MgYPdGa (F-43m)

This crystal was derived from MgYAuGa (F-43m) by replacing Au by Pd.

Method
The geometry is from r2SCAN (our DFT code, 500 eV cutoff) under symmetry constraints. Values from the hybrid HSE06 (our DFT code) follow a separate relaxation.

Computing times, on virtual CPUs of a shared AMD EPYC server
Method | k-points | One run
r2SCAN (our DFT code) | 10×10×10 | 34 s on 1 CPU
r2SCAN+D3(BJ) (our DFT code) | 10×10×10 | 20 s on 1 CPU
HSE06 (our DFT code) | 10×10×10 | 80 s on 8 CPUs
One run is the wall time to compute the 4-atom cell from scratch, at fixed geometry with those k-points, plus any analysis of its bands, orbitals and charges, which differs between methods.

The plasma energy is the unscreened one, from the bands' slopes on the Fermi surface, which was sampled on a fine grid of its own, and not on the k-mesh. It is not the plasmon's energy, which is shifted by transitions between bands. Among metals that have been measured, Drude fits to optical data mostly come within 10% of such values for simple and noble metals. They are up to about 40% lower for transition metals and their compounds, and lower still for strongly correlated ones. The resistivity is only the part that phonons cause in a perfect, ordered crystal, by the Boltzmann equation with harmonic phonons and no thermal expansion. ABINIT's is scaled to our DFT code's PBEsol plasma energy. In tests, half of 74 compounds measured 1.1 to 2 times r2SCAN's value, or 1.2 to 2.1 times PBEsol's, in part from their defects. A quarter measured more, carbides often several times as much, and a few about a third less than was computed. HSE06 tends to make a metal's bands too wide and its moments too large, so a GGA is often nearer to measurement.

Properties
Property | r2SCAN | HSE06
Formation energy (eV/atom) | −0.666 | −0.732
Volume per atom (Å³) | 19.49 | 19.65
Resistivity from phonons at 300 K (mean over directions), in μΩ cm | 39.3 | n/a
Drude plasma energy (mean over directions), in eV | 5.58 | n/a

It has no band gap in r2SCAN, and the states at the Fermi level are mainly Y d and Ga p. It has none in HSE06 either. In ABINIT, PBEsol gives a resistivity from phonons at 300 K (mean over directions) of 25.5 μΩ cm (while in our DFT code it gives 31.5 μΩ cm).

Stability
At 0 K, r2SCAN finds no imaginary vibration in a supercell of 108 atoms.

Structure
The crystal is cubic (F-43m). Its primitive cell in extended XYZ format, in Å:
4
Lattice="0 3.3906 3.3906 3.3906 0 3.3906 3.3906 3.3906 0" pbc="T T T"
Mg 3.391 3.391 3.391
Ga 1.695 1.695 1.695
Y 0 0 0
Pd 5.086 5.086 5.086